Relaxed structures: AuInGa

One point defect at a time was put into AuInGa: In vacancy; Ga-on-In antisite; Ga-on-Au antisite. The perfect cell has 24 atoms. Its lattice was held, and the atoms relaxed.

A neutral In vacancy in AuInGa (F-43m), 24-atom cell, relaxed in PBEsol (GPAW):
{"group": "F-43m", "cell": {"a": 12.671}, "sites": [["Au", "16e", 0.1257, 0.1257, 0.1257], ["Au", "16e", 0.1295, 0.1295, 0.6295], ["Ga", "4a", 0, 0, 0], ["Ga", "4b", 0, 0, 0.5], ["Ga", "24g", 0.0069, 0.25, 0.75], ["In", "4c", 0.25, 0.25, 0.25], ["In", "24f", 0, 0, 0.2506]]}

A neutral Ga-on-In antisite in AuInGa (F-43m), 24-atom cell, relaxed in PBEsol (GPAW):
{"group": "F-43m", "cell": {"a": 12.671}, "sites": [["Au", "16e", 0.1248, 0.1248, 0.1248], ["Au", "16e", 0.1297, 0.1297, 0.6297], ["Ga", "4a", 0, 0, 0], ["Ga", "4b", 0, 0, 0.5], ["Ga", "4d", 0.25, 0.25, 0.75], ["Ga", "24g", 0.0011, 0.25, 0.75], ["In", "4c", 0.25, 0.25, 0.25], ["In", "24f", 0, 0, 0.2519]]}

A neutral Ga-on-Au antisite in AuInGa (F-43m), 24-atom cell, relaxed in PBEsol (GPAW):
{"group": "F-43m", "cell": {"a": 12.671}, "sites": [["Au", "4b", 0, 0, 0.5], ["Au", "24g", 0.0002, 0.25, 0.25], ["Ga", "4a", 0, 0, 0], ["Ga", "16e", 0.1249, 0.1249, 0.3751], ["Ga", "16e", 0.1277, 0.1277, 0.8723], ["In", "16e", 0.1243, 0.1243, 0.6243], ["In", "16e", 0.1252, 0.1252, 0.1252]]}
